Relaxed structures: PdCoO2

In PdCoO2, one Co atom in 7 was replaced by Na, Nb or Re. All runs used one cell of 28 atoms, in which the atoms and the lattice relaxed.

Na substituting for Co in PdCoO2 (R-3m), 1 in 7, spin-polarized, relaxed in r2SCAN:
{"group": "R-3", "cell": {"a": 7.546, "c": 17.767}, "sites": [["Co", "18f", 0.0463, 0.2367, 0.6666], ["Na", "3a", 0, 0, 0], ["O", "6c", 0, 0, 0.3872], ["O", "18f", 0.0458, 0.2366, 0.2792], ["O", "18f", 0.0528, 0.2659, 0.057], ["Pd", "3b", 0, 0, 0.5], ["Pd", "18f", 0.0473, 0.2475, 0.1667]]}

Na substituting for Co in PdCoO2 (R-3m), 1 in 7, spin-polarized, relaxed in PBEsol:
{"group": "R-3", "cell": {"a": 7.521, "c": 17.662}, "sites": [["Co", "18f", 0.0463, 0.2367, 0.6666], ["Na", "3a", 0, 0, 0], ["O", "6c", 0, 0, 0.3872], ["O", "18f", 0.0461, 0.2367, 0.279], ["O", "18f", 0.0531, 0.2668, 0.057], ["Pd", "3b", 0, 0, 0.5], ["Pd", "18f", 0.0476, 0.2477, 0.1668]]}

Nb substituting for Co in PdCoO2 (R-3m), 1 in 7, relaxed in r2SCAN:
{"group": "R-3", "cell": {"a": 7.552, "c": 18.124}, "sites": [["Co", "18f", 0.0445, 0.2336, 0.6663], ["Nb", "3a", 0, 0, 0], ["O", "6c", 0, 0, 0.3874], ["O", "18f", 0.0475, 0.2368, 0.2807], ["O", "18f", 0.0488, 0.2473, 0.0573], ["Pd", "3b", 0, 0, 0.5], ["Pd", "18f", 0.0482, 0.2413, 0.1695]]}

Nb substituting for Co in PdCoO2 (R-3m), 1 in 7, relaxed in PBEsol:
{"group": "R-3", "cell": {"a": 7.478, "c": 18.073}, "sites": [["Co", "18f", 0.0464, 0.8102, 0.1662], ["Nb", "3b", 0, 0, 0.5], ["O", "6c", 0, 0, 0.1123], ["O", "18f", 0.0476, 0.8106, 0.7806], ["O", "18f", 0.0489, 0.8009, 0.5595], ["Pd", "3a", 0, 0, 0], ["Pd", "18f", 0.048, 0.8064, 0.6703]]}

Nb substituting for Co in PdCoO2 (R-3m), 1 in 7, relaxed in HSE06:
{"group": "R-3", "cell": {"a": 7.589, "c": 17.892}, "sites": [["Co", "18f", 0.0432, 0.232, 0.6663], ["Nb", "3a", 0, 0, 0], ["O", "6c", 0, 0, 0.3871], ["O", "18f", 0.0474, 0.2367, 0.2809], ["O", "18f", 0.049, 0.2476, 0.0556], ["Pd", "3b", 0, 0, 0.5], ["Pd", "18f", 0.0486, 0.2411, 0.1685]]}

Re substituting for Co in PdCoO2 (R-3m), 1 in 7, spin-polarized, relaxed in r2SCAN:
{"group": "R-3", "cell": {"a": 7.575, "c": 17.949}, "sites": [["Co", "18f", 0.0438, 0.2327, 0.6664], ["O", "6c", 0, 0, 0.3874], ["O", "18f", 0.0472, 0.2371, 0.2802], ["O", "18f", 0.0494, 0.2494, 0.0556], ["Pd", "3b", 0, 0, 0.5], ["Pd", "18f", 0.048, 0.2413, 0.1683], ["Re", "3a", 0, 0, 0]]}

Re substituting for Co in PdCoO2 (R-3m), 1 in 7, spin-polarized, relaxed in PBEsol:
{"group": "R-3", "cell": {"a": 7.518, "c": 17.878}, "sites": [["Co", "18f", 0.0449, 0.2341, 0.6664], ["O", "6c", 0, 0, 0.3876], ["O", "18f", 0.0476, 0.2373, 0.2802], ["O", "18f", 0.0489, 0.248, 0.0568], ["Pd", "3b", 0, 0, 0.5], ["Pd", "18f", 0.0479, 0.2413, 0.1688], ["Re", "3a", 0, 0, 0]]}

Re substituting for Co in PdCoO2 (R-3m), 1 in 7, spin-polarized, relaxed in HSE06 (doubtful):
{"group": "R-3", "cell": {"a": 7.592, "c": 17.789}, "sites": [["Co", "18f", 0.0433, 0.8112, 0.6667], ["O", "6c", 0, 0, 0.3865], ["O", "18f", 0.047, 0.8097, 0.2802], ["O", "18f", 0.05, 0.7998, 0.055], ["Pd", "3b", 0, 0, 0.5], ["Pd", "18f", 0.0474, 0.8062, 0.1679], ["Re", "3a", 0, 0, 0]]}
